Relaxed structures: Ta2Si

A uniaxial stress strained Ta2Si along [100]. Positive strain is tensile. The atoms and the rest of the lattice relaxed, so that the only stress is the imposed one.

Ta2Si (I4/mcm), relaxed in rSCAN (VASP):
{"group": "I4/mcm", "cell": {"a": 6.173, "c": 5.05}, "sites": [["Si", "4a", 0, 0, 0.25], ["Ta", "8h", 0.1636, 0.3364, 0.5]]}

Ta2Si (I4/mcm), -1.2% uniaxial strain along [100], relaxed in r2SCAN (our DFT code):
{"group": "Ibam", "cell": {"a": 6.098, "b": 6.2, "c": 5.061}, "sites": [["Si", "4a", 0, 0, 0.25], ["Ta", "8j", 0.1622, 0.3353, 0.5]]}

Ta2Si (I4/mcm), -1.2% uniaxial strain along [100], relaxed in PBEsol (our DFT code):
{"group": "Ibam", "cell": {"a": 6.065, "b": 6.166, "c": 5.055}, "sites": [["Si", "4a", 0, 0, 0.25], ["Ta", "8j", 0.1617, 0.3358, 0.5]]}

Ta2Si (I4/mcm), -1.2% uniaxial strain along [100], relaxed in OFR2 (VASP):
{"group": "Ibam", "cell": {"a": 6.074, "b": 6.177, "c": 5.05}, "sites": [["Si", "4a", 0, 0, 0.25], ["Ta", "8j", 0.1618, 0.3356, 0.5]]}

Ta2Si (I4/mcm), -1.2% uniaxial strain along [100], relaxed in rSCAN (VASP):
{"group": "Ibam", "cell": {"a": 6.099, "b": 6.2, "c": 5.069}, "sites": [["Si", "4a", 0, 0, 0.25], ["Ta", "8j", 0.1622, 0.3352, 0.5]]}

Ta2Si (I4/mcm), -1.2% uniaxial strain along [100], relaxed in HSE06 (our DFT code):
{"group": "Ibam", "cell": {"a": 6.098, "b": 6.192, "c": 5.065}, "sites": [["Si", "4a", 0, 0, 0.25], ["Ta", "8j", 0.1628, 0.3349, 0.5]]}

Ta2Si (I4/mcm), -1.2% uniaxial strain along [100], relaxed in HISS (our DFT code):
{"group": "Ibam", "cell": {"a": 6.086, "b": 6.182, "c": 5.036}, "sites": [["Si", "4a", 0, 0, 0.25], ["Ta", "8j", 0.1629, 0.3347, 0.5]]}

Ta2Si (I4/mcm), +1.2% uniaxial strain along [100], relaxed in r2SCAN (our DFT code):
{"group": "Ibam", "cell": {"a": 6.142, "b": 6.246, "c": 5.03}, "sites": [["Si", "4a", 0, 0, 0.25], ["Ta", "8j", 0.1623, 0.3352, 0]]}

Ta2Si (I4/mcm), +1.2% uniaxial strain along [100], relaxed in PBEsol (our DFT code):
{"group": "Ibam", "cell": {"a": 6.11, "b": 6.212, "c": 5.021}, "sites": [["Si", "4a", 0, 0, 0.25], ["Ta", "8j", 0.1617, 0.3357, 0]]}

Ta2Si (I4/mcm), +1.2% uniaxial strain along [100], relaxed in OFR2 (VASP):
{"group": "Ibam", "cell": {"a": 6.118, "b": 6.222, "c": 5.018}, "sites": [["Si", "4a", 0, 0, 0.25], ["Ta", "8j", 0.1619, 0.3355, 0]]}

Ta2Si (I4/mcm), +1.2% uniaxial strain along [100], relaxed in rSCAN (VASP):
{"group": "Ibam", "cell": {"a": 6.144, "b": 6.247, "c": 5.035}, "sites": [["Si", "4a", 0, 0, 0.25], ["Ta", "8j", 0.1623, 0.3351, 0]]}

Ta2Si (I4/mcm), +1.2% uniaxial strain along [100], relaxed in HSE06 (our DFT code):
{"group": "Ibam", "cell": {"a": 6.147, "b": 6.246, "c": 5.02}, "sites": [["Si", "4a", 0, 0, 0.25], ["Ta", "8j", 0.1626, 0.3348, 0]]}

Ta2Si (I4/mcm), +1.2% uniaxial strain along [100], relaxed in HISS (our DFT code):
{"group": "Ibam", "cell": {"a": 6.133, "b": 6.233, "c": 4.997}, "sites": [["Si", "4a", 0, 0, 0.25], ["Ta", "8j", 0.1629, 0.3346, 0]]}

Ta2Si (I4/mcm), +2.4% uniaxial strain along [100], relaxed in r2SCAN (our DFT code):
{"group": "Ibam", "cell": {"a": 6.114, "b": 6.32, "c": 5.017}, "sites": [["Si", "4a", 0, 0, 0.25], ["Ta", "8j", 0.1611, 0.334, 0]]}

Ta2Si (I4/mcm), +2.4% uniaxial strain along [100], relaxed in PBEsol (our DFT code):
{"group": "Ibam", "cell": {"a": 6.082, "b": 6.286, "c": 5.007}, "sites": [["Si", "4a", 0, 0, 0.25], ["Ta", "8j", 0.1605, 0.3345, 0]]}

Ta2Si (I4/mcm), +2.4% uniaxial strain along [100], relaxed in OFR2 (VASP):
{"group": "Ibam", "cell": {"a": 6.089, "b": 6.295, "c": 5.005}, "sites": [["Si", "4a", 0, 0, 0.25], ["Ta", "8j", 0.1607, 0.3343, 0]]}

Ta2Si (I4/mcm), +2.4% uniaxial strain along [100], relaxed in rSCAN (VASP):
{"group": "Ibam", "cell": {"a": 6.116, "b": 6.321, "c": 5.021}, "sites": [["Si", "4a", 0, 0, 0.25], ["Ta", "8j", 0.1611, 0.3339, 0]]}

Ta2Si (I4/mcm), +2.4% uniaxial strain along [100], relaxed in HSE06 (our DFT code):
{"group": "Ibam", "cell": {"a": 6.118, "b": 6.321, "c": 5.006}, "sites": [["Si", "4a", 0, 0, 0.25], ["Ta", "8j", 0.1613, 0.3336, 0]]}

Ta2Si (I4/mcm), +2.4% uniaxial strain along [100], relaxed in HISS (our DFT code):
{"group": "Ibam", "cell": {"a": 6.104, "b": 6.307, "c": 4.984}, "sites": [["Si", "4a", 0, 0, 0.25], ["Ta", "8j", 0.1616, 0.3333, 0]]}

Ta2Si (I4/mcm), +2.4% uniaxial strain along [100], relaxed in LDA (SIESTA):
{"group": "Ibam", "cell": {"a": 6.032, "b": 6.233, "c": 4.974}, "sites": [["Si", "4a", 0, 0, 0.25], ["Ta", "8j", 0.1601, 0.335, 0]]}

Ta2Si (I4/mcm), +2.4% uniaxial strain along [100], other dimensions held, relaxed in r2SCAN (our DFT code):
{"group": "Ibam", "cell": {"a": 6.172, "b": 6.32, "c": 5.044}, "sites": [["Si", "4a", 0, 0, 0.25], ["Ta", "8j", 0.162, 0.3344, 0]]}

Ta2Si (I4/mcm), +2.4% uniaxial strain along [100], other dimensions held, relaxed in PBEsol (our DFT code):
{"group": "Ibam", "cell": {"a": 6.139, "b": 6.286, "c": 5.037}, "sites": [["Si", "4a", 0, 0, 0.25], ["Ta", "8j", 0.1614, 0.335, 0]]}

Ta2Si (I4/mcm), +2.4% uniaxial strain along [100], other dimensions held, relaxed in OFR2 (VASP):
{"group": "Ibam", "cell": {"a": 6.148, "b": 6.295, "c": 5.033}, "sites": [["Si", "4a", 0, 0, 0.25], ["Ta", "8j", 0.1616, 0.3347, 0]]}

Ta2Si (I4/mcm), +2.4% uniaxial strain along [100], other dimensions held, relaxed in rSCAN (VASP):
{"group": "Ibam", "cell": {"a": 6.173, "b": 6.321, "c": 5.05}, "sites": [["Si", "4a", 0, 0, 0.25], ["Ta", "8j", 0.162, 0.3343, 0]]}

Ta2Si (I4/mcm), +2.4% uniaxial strain along [100], other dimensions held, relaxed in HSE06 (our DFT code):
{"group": "Ibam", "cell": {"a": 6.172, "b": 6.321, "c": 5.04}, "sites": [["Si", "4a", 0, 0, 0.25], ["Ta", "8j", 0.1622, 0.334, 0]]}

Ta2Si (I4/mcm), +2.4% uniaxial strain along [100], other dimensions held, relaxed in HISS (our DFT code):
{"group": "Ibam", "cell": {"a": 6.16, "b": 6.307, "c": 5.014}, "sites": [["Si", "4a", 0, 0, 0.25], ["Ta", "8j", 0.1625, 0.3338, 0]]}
